Relaxed structures: Pt7Cu

In Pt7Cu, one Cu atom in 4 was replaced by Ni or Zn. All runs used one cell of 32 atoms, in which the atoms and the lattice relaxed.

Pt7Cu (Fm-3m), relaxed in HSE06:
{"group": "Fm-3m", "cell": {"a": 7.785}, "sites": [["Cu", "4b", 0, 0, 0.5], ["Pt", "4a", 0, 0, 0], ["Pt", "24d", 0, 0.25, 0.25]]}

Ni substituting for Cu in Pt7Cu (Fm-3m), 1 in 4, spin-polarized, relaxed in r2SCAN:
{"group": "Pm-3m", "cell": {"a": 7.805}, "sites": [["Cu", "3d", 0, 0, 0.5], ["Ni", "1b", 0.5, 0.5, 0.5], ["Pt", "1a", 0, 0, 0], ["Pt", "3c", 0, 0.5, 0.5], ["Pt", "12i", 0, 0.25, 0.25], ["Pt", "12j", 0.2505, 0.2505, 0.5]]}

Ni substituting for Cu in Pt7Cu (Fm-3m), 1 in 4, spin-polarized, relaxed in PBEsol:
{"group": "Pm-3m", "cell": {"a": 7.76}, "sites": [["Cu", "3d", 0, 0, 0.5], ["Ni", "1b", 0.5, 0.5, 0.5], ["Pt", "1a", 0, 0, 0], ["Pt", "3c", 0, 0.5, 0.5], ["Pt", "12i", 0, 0.25, 0.25], ["Pt", "12j", 0.2505, 0.2505, 0.5]]}

Ni substituting for Cu in Pt7Cu (Fm-3m), 1 in 4, spin-polarized, relaxed in HSE06 (doubtful):
{"group": "Pm-3m", "cell": {"a": 7.802}, "sites": [["Cu", "3d", 0, 0, 0.5], ["Ni", "1b", 0.5, 0.5, 0.5], ["Pt", "1a", 0, 0, 0], ["Pt", "3c", 0, 0.5, 0.5], ["Pt", "12i", 0, 0.2502, 0.2502], ["Pt", "12j", 0.2511, 0.2511, 0.5]]}

Zn substituting for Cu in Pt7Cu (Fm-3m), 1 in 4, relaxed in r2SCAN:
{"group": "Pm-3m", "cell": {"a": 7.812}, "sites": [["Cu", "3d", 0, 0, 0.5], ["Pt", "1a", 0, 0, 0], ["Pt", "3c", 0, 0.5, 0.5], ["Pt", "12i", 0, 0.2498, 0.2498], ["Pt", "12j", 0.2495, 0.2495, 0.5], ["Zn", "1b", 0.5, 0.5, 0.5]]}

Zn substituting for Cu in Pt7Cu (Fm-3m), 1 in 4, relaxed in PBEsol:
{"group": "Pm-3m", "cell": {"a": 7.77}, "sites": [["Cu", "3d", 0, 0, 0.5], ["Pt", "1a", 0, 0, 0], ["Pt", "3c", 0, 0.5, 0.5], ["Pt", "12i", 0, 0.2498, 0.2498], ["Pt", "12j", 0.2494, 0.2494, 0.5], ["Zn", "1b", 0.5, 0.5, 0.5]]}

Zn substituting for Cu in Pt7Cu (Fm-3m), 1 in 4, relaxed in HSE06:
{"group": "Pm-3m", "cell": {"a": 7.792}, "sites": [["Cu", "3d", 0, 0, 0.5], ["Pt", "1a", 0, 0, 0], ["Pt", "3c", 0, 0.5, 0.5], ["Pt", "12i", 0, 0.2498, 0.2498], ["Pt", "12j", 0.2496, 0.2496, 0.5], ["Zn", "1b", 0.5, 0.5, 0.5]]}
